Computed properties of PbBe2Ge2 (P4/nmm)

PbBe2Ge2 was built from CaBe2Ge2 (P4/nmm) by replacing Ca by Pb.

The geometry is from LDA (VASP, 520 eV cutoff) under symmetry constraints. Values from the machine-learned potential PET-MAD-S 1.6 follow a separate relaxation.

Computing times, on virtual CPUs of a shared server
Method | k-points | One run
LDA (VASP) | 8×8×3 | 2.4 min on 1 CPU
r2SCAN+D3(BJ) (VASP) | 8×8×3 | 3.3 min on 1 CPU
PET-MAD-S 1.6 | n/a | under 1 s on 1 CPU
One run is the wall time to compute the 10-atom cell from scratch, at fixed geometry with those k-points, plus any analysis of its bands, orbitals and charges, which differs between methods.

A machine-learned potential finds that this structure, once disturbed, distorts and gains at least 6 meV per atom. The density of states is a broadened average over interpolated bands, and can be 20% or more from the value at the Fermi level itself.

The crystal is tetragonal (P4/nmm). Its primitive cell in JSON:
{"lattice_angstrom": [[4.0473, 0.0, 0.0], [0.0, 4.0473, 0.0], [0.0, 0.0, 9.9369]], "species": ["Be", "Be", "Be", "Be", "Pb", "Pb", "Ge", "Ge", "Ge", "Ge"], "fractional": [[0.0, 0.5, 0.8643], [0.5, 0.0, 0.1357], [0.5, 0.5, 0.5], [0.0, 0.0, 0.5], [0.5, 0.0, 0.7411], [0.0, 0.5, 0.2589], [0.5, 0.5, 0.0], [0.0, 0.0, 0.0], [0.5, 0.0, 0.3689], [0.0, 0.5, 0.6311]]}

Method | Formation energy (eV/atom) | Volume per atom (Å³) | Density of states at E_F (states/eV per atom)
LDA | 0.265 | 16.28 | 0.22
PET-MAD-S 1.6 | 0.310 | 16.74 | n/a

It has no band gap in LDA. With 10×10×4 k-points in place of 8×8×3, LDA gives a density of states at E_F of 0.26 states/eV per atom.

At 0 K, PET-MAD-S 1.6 finds it unstable, with imaginary vibration at the zone centre (down to 47i cm⁻¹). In LDA it is unstable against its elements.